Relaxed structures: Cu2FeGeS4

In Cu2FeGeS4, every Fe atom was replaced by Zn or Hg. Each began in the structure of Cu2FeGeS4, and the atoms and the lattice relaxed within its symmetry.

Cu2ZnGeS4 (I-42m), relaxed in PBEsol (Quantum ESPRESSO):
{"group": "I-42m", "cell": {"a": 5.248, "c": 10.512}, "sites": [["Cu", "4d", 0, 0.5, 0.25], ["Ge", "2b", 0, 0, 0.5], ["S", "8i", 0.244, 0.244, 0.3713], ["Zn", "2a", 0, 0, 0]]}
